Relaxed structures: CuMg

In CuMg, one Mg atom in 16 was replaced by Al or Au. All runs used one cell of 32 atoms, in which the atoms and the lattice relaxed.

Al substituting for Mg in CuMg (Pm-3m), 1 in 16, relaxed in r2SCAN (VASP):
{"group": "Fm-3m", "cell": {"a": 12.42}, "sites": [["Al", "4b", 0, 0, 0.5], ["Cu", "32f", 0.1203, 0.1203, 0.3797], ["Cu", "32f", 0.1246, 0.1246, 0.1246], ["Mg", "4a", 0, 0, 0], ["Mg", "8c", 0.25, 0.25, 0.25], ["Mg", "24d", 0, 0.25, 0.25], ["Mg", "24e", 0, 0, 0.2494]]}

Al substituting for Mg in CuMg (Pm-3m), 1 in 16, relaxed in PBEsol (VASP):
{"group": "Fm-3m", "cell": {"a": 12.406}, "sites": [["Al", "4b", 0, 0, 0.5], ["Cu", "32f", 0.1202, 0.1202, 0.3798], ["Cu", "32f", 0.1246, 0.1246, 0.1246], ["Mg", "4a", 0, 0, 0], ["Mg", "8c", 0.25, 0.25, 0.25], ["Mg", "24d", 0, 0.25, 0.25], ["Mg", "24e", 0, 0, 0.2491]]}

Au substituting for Mg in CuMg (Pm-3m), 1 in 16, relaxed in r2SCAN (VASP):
{"group": "Fm-3m", "cell": {"a": 12.432}, "sites": [["Au", "4b", 0, 0, 0.5], ["Cu", "32f", 0.1246, 0.1246, 0.1246], ["Cu", "32f", 0.1247, 0.1247, 0.3753], ["Mg", "4a", 0, 0, 0], ["Mg", "8c", 0.25, 0.25, 0.25], ["Mg", "24d", 0, 0.25, 0.25], ["Mg", "24e", 0, 0, 0.2526]]}

Au substituting for Mg in CuMg (Pm-3m), 1 in 16, relaxed in PBEsol (VASP):
{"group": "Fm-3m", "cell": {"a": 12.412}, "sites": [["Au", "4a", 0, 0, 0], ["Cu", "32f", 0.1243, 0.1243, 0.1243], ["Cu", "32f", 0.1245, 0.1245, 0.3755], ["Mg", "4b", 0, 0, 0.5], ["Mg", "8c", 0.25, 0.25, 0.25], ["Mg", "24d", 0, 0.25, 0.25], ["Mg", "24e", 0, 0, 0.2474]]}
